Orthorhombic Ni8As6BiSb from first principles

This crystal was derived from Ni4As3Bi (Pmm2; itself made from NiAs by substitution) by replacing 50% of the Bi by Sb in an ordered pattern.

Structure relaxed by PBE in the program VASP. Relaxed separately: the machine-learned potential SevenNet-l3i5.

Computing times, on virtual CPUs of a shared server
Method | k-points | One run
PBE (VASP) | 6×6×6 | 2.5 min on 6 CPUs
revTPSS (VASP) | 6×6×6 | 9.6 min on 12 CPUs
SevenNet-l3i5 | n/a | under 1 s on 1 CPU
One run is the wall time to compute the 16-atom cell from scratch, at fixed geometry with those k-points, plus any analysis of its bands, orbitals and charges, which differs between methods.

The density of states is a broadened average over interpolated bands, and can be 20% or more from the value at the Fermi level itself. The properties listed below are for a state with no moment on Ni. The k-mesh alone can make changes of about 3% in the density of states, so its trend here is hardly resolved.

The crystal is orthorhombic (Fmm2). Its primitive cell in POSCAR format:
Ni8As6BiSb
1.0
-3.7356 0 -5.1179
-3.7356 0 5.1179
3.7356 6.541 0
Ni As Sb Bi
8 6 1 1
Direct
0.3552 0.5965 0.9776
0.8811 0.1223 0.9776
0.0965 0.8552 0.9776
0.6223 0.3811 0.9776
0.3796 0.631 0.5106
0.8946 0.133 0.5276
0.131 0.8796 0.5106
0.633 0.3946 0.5276
0.586 0.086 0.6654
0.0793 0.5793 0.6654
0.1775 0.1556 0.8331
0.6556 0.6775 0.8331
0.1683 0.1683 0.3367
0.6683 0.6683 0.3367
0.0853 0.5853 0.1706
0.5862 0.0862 0.1725

Property | Method and value
Formation energy (eV/atom) | PBE gives −0.228, SevenNet-l3i5 gives −0.237
Volume per atom (Å³) | PBE gives 15.63, SevenNet-l3i5 gives 15.57
Density of states within 0.4 eV of E_F (states/eV per atom) | PBE gives 0.61

It has no band gap in PBE, and the states at the Fermi level are mainly Ni d.

At 0 K, SevenNet-l3i5 finds it unstable, with imaginary vibration at the zone centre (down to 48i cm⁻¹).